Computed properties of Ba4CaSc3Sb4 (I-42m)

This crystal was derived from BaCaSb (P4/nmm) by replacing 75% of the Ca by Sc in an ordered pattern.

How was it computed?
The DFT code relaxed the cell in PBEsol, with the DFT code's soft PAW datasets, plane waves to 420 eV, Gaussian smearing of 0.1 eV. A copy was also relaxed with the machine-learned potential PET-OMat-S and r2SCAN.

Computing times, on virtual CPUs of a shared AMD EPYC server
Method | k-points | One run
PBEsol | 5×5×5 | 43 s on 1 CPU
r2SCAN | 5×5×5 | 74 s on 1 CPU
PET-OMat-S | n/a | under 1 s on 1 CPU
One run is the wall time to compute the 12-atom cell from scratch, at fixed geometry with those k-points, plus any analysis of its bands, orbitals and charges, which differs between methods.

The density of states is a broadened average over interpolated bands, and can be 20% or more from the value at the Fermi level itself. A review of the runs doubts the density of states, as the average over energy may be far from the value at the Fermi level itself, and can even change the other way.

Where are the atoms?
The crystal is tetragonal, I-42m (No. 121), with a = 6.640 Å, c = 17.719 Å. Its sites are Sc 4c (0, 1/2, 0), 2a (0, 0, 0); Ca 2b (0, 0, 1/2); Sb 8i (0.259, 0.259, 0.3916); Ba 8i (0.252, 0.252, 0.1758).

What does the calculation predict?
Property | Method and value
Formation energy (eV/atom) | PBEsol gives −0.802, PET-OMat-S gives −0.760, r2SCAN gives −0.926
Volume per atom (Å³) | PBEsol gives 32.55, PET-OMat-S gives 34.63, r2SCAN gives 35.46
Bulk modulus (GPa) | PBEsol gives 31, PET-OMat-S gives 27
Density of states within 0.4 eV of E_F (states/eV per atom) | PBEsol gives 1.34, r2SCAN gives 1.03
Shear modulus (GPa) | PBEsol gives 10, PET-OMat-S gives 16

It has no band gap in PBEsol. The hybrid HSE06 in a DFT program has no result, as it relaxes the crystal to another structure.

What is known of its stability?
At 0 K, PBEsol finds no imaginary vibration at the zone centre, though r2SCAN finds almost no stiffness against one strain. Its PBEsol energy of mixing from BaCaSb and BaScSb in the P4/nmm structure is +29 meV/atom.